Relaxed structures: Li4BaN2

In Li4BaN2, every Li atom was replaced by Na or Ag. Each began in the structure of Li4BaN2, and the atoms and the lattice relaxed within its symmetry.

Li4BaN2 (I41/amd), relaxed in PBE (VASP):
{"group": "I4_1/amd", "origin": 2, "cell": {"a": 3.867, "c": 28.372}, "sites": [["Ba", "4a", 0, 0.25, 0.875], ["Li", "8e", 0, 0.25, 0.2986], ["Li", "8e", 0, 0.25, 0.771], ["N", "8e", 0, 0.25, 0.0533]]}
